Relaxed structures: SiGe

Biaxial strain was applied to SiGe in the (001) plane. Positive strain is tensile. Indices refer to the conventional cell of the ordered crystal (Imm2). On the hexagonal axes of the simpler crystal in which Si and Ge aren't told apart, (001) is of the type {10-10}. The atoms and the rest of the lattice relaxed, so that the only stress is the imposed one.

SiGe (Imm2), relaxed in PBE (GPAW):
{"group": "Imm2", "cell": {"a": 3.953, "b": 13.052, "c": 6.843}, "sites": [["Ge", "4d", 0, 0.1601, 0.6624], ["Ge", "4d", 0, 0.4053, 0.3361], ["Si", "4d", 0, 0.0923, 0.3304], ["Si", "4d", 0, 0.3472, 0.6711]]}

SiGe (Imm2), -2% biaxial strain in the (001) plane, relaxed in PBE (GPAW):
{"group": "Imm2", "cell": {"a": 3.874, "b": 12.791, "c": 6.909}, "sites": [["Ge", "4d", 0, 0.0952, 0.338], ["Ge", "4d", 0, 0.3406, 0.6608], ["Si", "4d", 0, 0.1525, 0.6697], ["Si", "4d", 0, 0.4073, 0.3316]]}

SiGe (Imm2), -1% biaxial strain in the (001) plane, relaxed in PBE (GPAW):
{"group": "Imm2", "cell": {"a": 3.913, "b": 12.922, "c": 6.873}, "sites": [["Ge", "4d", 0, 0.1598, 0.6617], ["Ge", "4d", 0, 0.405, 0.337], ["Si", "4d", 0, 0.0925, 0.3309], ["Si", "4d", 0, 0.3473, 0.6704]]}

SiGe (Imm2), +1% biaxial strain in the (001) plane, relaxed in PBE (GPAW):
{"group": "Imm2", "cell": {"a": 3.992, "b": 13.183, "c": 6.814}, "sites": [["Ge", "4d", 0, 0.0946, 0.6647], ["Ge", "4d", 0, 0.3396, 0.3368], ["Si", "4d", 0, 0.1529, 0.3283], ["Si", "4d", 0, 0.4079, 0.6701]]}

SiGe (Imm2), +2% biaxial strain in the (001) plane, relaxed in PBE (GPAW):
{"group": "Imm2", "cell": {"a": 4.032, "b": 13.314, "c": 6.788}, "sites": [["Ge", "4d", 0, 0.1607, 0.3361], ["Ge", "4d", 0, 0.4056, 0.6655], ["Si", "4d", 0, 0.092, 0.6706], ["Si", "4d", 0, 0.3471, 0.3278]]}

SiGe (Imm2), +2% biaxial strain in the (001) plane, other dimensions held, relaxed in PBE (GPAW):
{"group": "Imm2", "cell": {"a": 4.032, "b": 13.314, "c": 6.843}, "sites": [["Ge", "4d", 0, 0.0945, 0.665], ["Ge", "4d", 0, 0.3396, 0.3365], ["Si", "4d", 0, 0.1529, 0.3282], ["Si", "4d", 0, 0.4079, 0.6704]]}
